Relaxed structures: TaWCrC

The W and Ta atoms of TaWCrC were arranged in different patterns on the sites that they share. All patterns used one cell of 16 atoms with 8 of these sites, and the atoms and the lattice relaxed.

TaWCrC (P-3m1), P-3m1 order with 0% unlike pairs, relaxed in LDA (Quantum ESPRESSO):
{"group": "P-3m1", "cell": {"a": 2.975, "c": 13.115}, "sites": [["C", "1a", 0, 0, 0], ["C", "1b", 0, 0, 0.5], ["Cr", "2d", "1/3", "2/3", 0.2432], ["Ta", "2d", "1/3", "2/3", 0.5992], ["W", "2d", "1/3", "2/3", 0.9053]]}

TaWCrC (P-3m1), P-3m1 order with 0% unlike pairs, relaxed in PBE (CP2K):
{"group": "P-3m1", "cell": {"a": 3.012, "c": 13.394}, "sites": [["C", "1a", 0, 0, 0], ["C", "1b", 0, 0, 0.5], ["Cr", "2d", "1/3", "2/3", 0.2429], ["Ta", "2d", "1/3", "2/3", 0.5977], ["W", "2d", "1/3", "2/3", 0.9071]]}

TaWCrC (P3m1), relaxed in PBE (CP2K):
{"group": "P3m1", "cell": {"a": 3.01, "c": 26.776}, "sites": [["C", "1a", 0, 0, 0.2486], ["C", "1a", 0, 0, 0.4985], ["C", "1a", 0, 0, 0.7517], ["C", "1a", 0, 0, 0.9984], ["Cr", "1b", "1/3", "2/3", 0.1268], ["Cr", "1b", "1/3", "2/3", 0.625], ["Cr", "1c", "2/3", "1/3", 0.3768], ["Cr", "1c", "2/3", "1/3", 0.8749], ["Ta", "1b", "1/3", "2/3", 0.2975], ["Ta", "1c", "2/3", "1/3", 0.0472], ["Ta", "1c", "2/3", "1/3", 0.5478], ["Ta", "1c", "2/3", "1/3", 0.7025], ["W", "1b", "1/3", "2/3", 0.452], ["W", "1b", "1/3", "2/3", 0.7978], ["W", "1b", "1/3", "2/3", 0.9525], ["W", "1c", "2/3", "1/3", 0.2022]]}

TaWCrC (P-3m1), P-3m1 order with 17% unlike pairs, relaxed in LDA (Quantum ESPRESSO):
{"group": "P-3m1", "cell": {"a": 2.973, "c": 26.24}, "sites": [["C", "1a", 0, 0, 0], ["C", "1b", 0, 0, 0.5], ["C", "2c", 0, 0, 0.2498], ["Cr", "2d", "1/3", "2/3", 0.378], ["Cr", "2d", "1/3", "2/3", 0.872], ["Ta", "2d", "1/3", "2/3", 0.0498], ["Ta", "2d", "1/3", "2/3", 0.7006], ["W", "2d", "1/3", "2/3", 0.2026], ["W", "2d", "1/3", "2/3", 0.5471]]}

TaWCrC (P-3m1), P-3m1 order with 17% unlike pairs, relaxed in PBE (CP2K):
{"group": "P-3m1", "cell": {"a": 3.011, "c": 26.784}, "sites": [["C", "1a", 0, 0, 0], ["C", "1b", 0, 0, 0.5], ["C", "2c", 0, 0, 0.2497], ["Cr", "2d", "1/3", "2/3", 0.3781], ["Cr", "2d", "1/3", "2/3", 0.8718], ["Ta", "2d", "1/3", "2/3", 0.049], ["Ta", "2d", "1/3", "2/3", 0.7015], ["W", "2d", "1/3", "2/3", 0.2033], ["W", "2d", "1/3", "2/3", 0.5463]]}

TaWCrC (P-6m2), relaxed in PBE (CP2K):
{"group": "P-6m2", "cell": {"a": 3.015, "c": 26.708}, "sites": [["C", "2g", 0, 0, 0.1233], ["C", "2g", 0, 0, 0.3738], ["Cr", "1e", "2/3", "1/3", 0], ["Cr", "1f", "2/3", "1/3", 0.5], ["Cr", "2h", "1/3", "2/3", 0.2454], ["Ta", "2h", "1/3", "2/3", 0.4235], ["Ta", "2i", "2/3", "1/3", 0.3248], ["W", "2h", "1/3", "2/3", 0.0775], ["W", "2i", "2/3", "1/3", 0.1697]]}
